Relaxed structures: CdMnTe2

In CdMnTe2, every Te atom was replaced by S or Se. Each began in the structure of CdMnTe2, and the atoms and the lattice relaxed within its symmetry.

CdMnTe2 (Pm), spin-polarized, relaxed in r2SCAN (VASP):
{"group": "Pm", "cell": {"a": 7.862, "b": 4.575, "c": 7.883, "beta": 109.42}, "sites": [["Cd", "1a", 0.001, 0, 0.003], ["Cd", "1b", 0.5011, 0.5, 0.0031], ["Mn", "1a", 0.4995, 0, 0.4969], ["Mn", "1b", 0.9996, 0.5, 0.4969], ["Te", "1a", 0.1288, 0, 0.3851], ["Te", "1a", 0.6206, 0, 0.865], ["Te", "1b", 0.1206, 0.5, 0.865], ["Te", "1b", 0.6288, 0.5, 0.3852]]}

CdMnTe2 (Pm), spin-polarized, relaxed in PBEsol (Quantum ESPRESSO):
{"group": "Pm", "cell": {"a": 7.715, "b": 4.518, "c": 7.744, "beta": 109.38}, "sites": [["Cd", "1a", 0.0022, 0, 0.0046], ["Cd", "1b", 0.5021, 0.5, 0.0046], ["Mn", "1a", 0.4986, 0, 0.4945], ["Mn", "1b", 0.9985, 0.5, 0.4944], ["Te", "1a", 0.1304, 0, 0.3897], ["Te", "1a", 0.6189, 0, 0.8612], ["Te", "1b", 0.1188, 0.5, 0.8612], ["Te", "1b", 0.6304, 0.5, 0.3897]]}

CdMnTe2 (Pm), spin-polarized, relaxed in PBE+U (VASP):
{"group": "Pm", "cell": {"a": 7.998, "b": 4.64, "c": 8.003, "beta": 109.48}, "sites": [["Cd", "1a", 0.9979, 0, 0.9991], ["Cd", "1b", 0.9981, 0.5, 0.4994], ["Mn", "1a", 0.5026, 0, 0.5005], ["Mn", "1b", 0.5028, 0.5, 0.0007], ["Te", "1a", 0.1316, 0, 0.3776], ["Te", "1a", 0.6176, 0, 0.8724], ["Te", "1b", 0.1318, 0.5, 0.8778], ["Te", "1b", 0.6177, 0.5, 0.3726]]}

CdMnS2 (Cm), spin-polarized, relaxed in r2SCAN (VASP):
{"group": "Cm", "cell": {"a": 6.98, "b": 4.067, "c": 7.017, "beta": 109.28}, "sites": [["Cd", "2a", 0.0022, 0, 0.0045], ["Mn", "2a", 0.4979, 0, 0.496], ["S", "2a", 0.1195, 0.5, 0.8605], ["S", "2a", 0.1304, 0, 0.3891]]}

CdMnS2 (Cm), spin-polarized, relaxed in PBE+U (VASP):
{"group": "Cm", "cell": {"a": 7.108, "b": 4.126, "c": 7.12, "beta": 109.4}, "sites": [["Cd", "2a", 0.0015, 0, 0.0031], ["Mn", "2a", 0.4987, 0, 0.497], ["S", "2a", 0.1212, 0.5, 0.8644], ["S", "2a", 0.1286, 0, 0.3855]]}

CdMnSe2 (started in Pm), spin-polarized, relaxed in PBEsol (Quantum ESPRESSO):
{"group": "Cm", "cell": {"a": 7.174, "b": 4.208, "c": 7.231, "beta": 109.25}, "sites": [["Cd", "2a", 0.0032, 0, 0.0058], ["Mn", "2a", 0.4975, 0, 0.4942], ["Se", "2a", 0.1182, 0.5, 0.8583], ["Se", "2a", 0.131, 0, 0.3918]]}

CdMnSe2 (started in Pm), spin-polarized, relaxed in PBE+U (VASP):
{"group": "Cm", "cell": {"a": 7.457, "b": 4.327, "c": 7.46, "beta": 109.43}, "sites": [["Cd", "2a", 0.0012, 0, 0.0028], ["Mn", "2a", 0.499, 0, 0.4968], ["Se", "2a", 0.1215, 0.5, 0.8658], ["Se", "2a", 0.1283, 0, 0.3846]]}
